Relaxed structures: Mn2CoAl3

One point defect at a time was put into Mn2CoAl3: Mn-on-Al antisite (12-fold site); Co-on-Mn antisite; Co vacancy. The perfect cell has 24 atoms. Its lattice was held, and the atoms relaxed.

Mn2CoAl3 (P4/mmm), spin-polarized, relaxed in r2SCAN:
{"group": "P4/mmm", "cell": {"a": 2.776, "c": 9.927}, "sites": [["Al", "1d", 0.5, 0.5, 0.5], ["Al", "2h", 0.5, 0.5, 0.1454], ["Co", "1a", 0, 0, 0], ["Mn", "2g", 0, 0, 0.3203]]}

A neutral Mn-on-Al antisite (12-fold site) in Mn2CoAl3 (P4/mmm), 24-atom cell, spin-polarized, relaxed in r2SCAN:
{"group": "I4/mmm", "cell": {"a": 5.552, "c": 19.854}, "sites": [["Al", "2a", 0, 0, 0], ["Al", "4c", 0, 0.5, 0], ["Al", "4e", 0, 0, 0.1784], ["Al", "4e", 0, 0, 0.3228], ["Al", "8g", 0, 0.5, 0.1783], ["Co", "8f", 0.25, 0.25, 0.25], ["Mn", "2b", 0, 0, 0.5], ["Mn", "16m", 0.2493, 0.2493, 0.0906]]}

A neutral Mn-on-Al antisite (12-fold site) in Mn2CoAl3 (P4/mmm), 24-atom cell, spin-polarized, relaxed in PBEsol:
{"group": "I4/mmm", "cell": {"a": 5.527, "c": 19.226}, "sites": [["Al", "2a", 0, 0, 0], ["Al", "4c", 0, 0.5, 0], ["Al", "4e", 0, 0, 0.1728], ["Al", "4e", 0, 0, 0.3259], ["Al", "8g", 0, 0.5, 0.1737], ["Co", "8f", 0.25, 0.25, 0.25], ["Mn", "2b", 0, 0, 0.5], ["Mn", "16m", 0.2458, 0.2458, 0.4139]]}

A neutral Co-on-Mn antisite in Mn2CoAl3 (P4/mmm), 24-atom cell, spin-polarized, relaxed in r2SCAN:
{"group": "I4mm", "cell": {"a": 5.552, "c": 19.854}, "sites": [["Al", "8c", 0.2479, 0.2479, 0.2498], ["Al", "8c", 0.2495, 0.2495, 0.0728], ["Al", "8c", 0.2497, 0.2497, 0.4273], ["Co", "2a", 0, 0, 0], ["Co", "2a", 0, 0, 0.1602], ["Co", "2a", 0, 0, 0.5], ["Co", "4b", 0, 0.5, 0.0008], ["Mn", "2a", 0, 0, 0.3394], ["Mn", "2a", 0, 0, 0.6604], ["Mn", "2a", 0, 0, 0.8392], ["Mn", "4b", 0, 0.5, 0.1608], ["Mn", "4b", 0, 0.5, 0.339]]}

A neutral Co-on-Mn antisite in Mn2CoAl3 (P4/mmm), 24-atom cell, spin-polarized, relaxed in PBEsol:
{"group": "I4mm", "cell": {"a": 5.527, "c": 19.226}, "sites": [["Al", "8c", 0.2476, 0.2476, 0.2475], ["Al", "8c", 0.2486, 0.2486, 0.0775], ["Al", "8c", 0.2497, 0.2497, 0.4248], ["Co", "2a", 0, 0, 0.0005], ["Co", "2a", 0, 0, 0.1615], ["Co", "2a", 0, 0, 0.5011], ["Co", "4b", 0, 0.5, 0.0016], ["Mn", "2a", 0, 0, 0.3375], ["Mn", "2a", 0, 0, 0.6622], ["Mn", "2a", 0, 0, 0.8367], ["Mn", "4b", 0, 0.5, 0.1623], ["Mn", "4b", 0, 0.5, 0.3366]]}

A neutral Co vacancy in Mn2CoAl3 (P4/mmm), 24-atom cell, spin-polarized, relaxed in r2SCAN:
{"group": "I4/mmm", "cell": {"a": 5.552, "c": 19.854}, "sites": [["Al", "8f", 0.25, 0.25, 0.25], ["Al", "16m", 0.2463, 0.2463, 0.0712], ["Co", "2b", 0, 0, 0.5], ["Co", "4c", 0, 0.5, 0], ["Mn", "4e", 0, 0, 0.1636], ["Mn", "4e", 0, 0, 0.3398], ["Mn", "8g", 0, 0.5, 0.1575]]}

A neutral Co vacancy in Mn2CoAl3 (P4/mmm), 24-atom cell, spin-polarized, relaxed in PBEsol:
{"group": "I4/mmm", "cell": {"a": 5.527, "c": 19.226}, "sites": [["Al", "8f", 0.25, 0.25, 0.25], ["Al", "16m", 0.2462, 0.2462, 0.0743], ["Co", "2b", 0, 0, 0.5], ["Co", "4c", 0, 0.5, 0], ["Mn", "4e", 0, 0, 0.1644], ["Mn", "4e", 0, 0, 0.3381], ["Mn", "8g", 0, 0.5, 0.16]]}
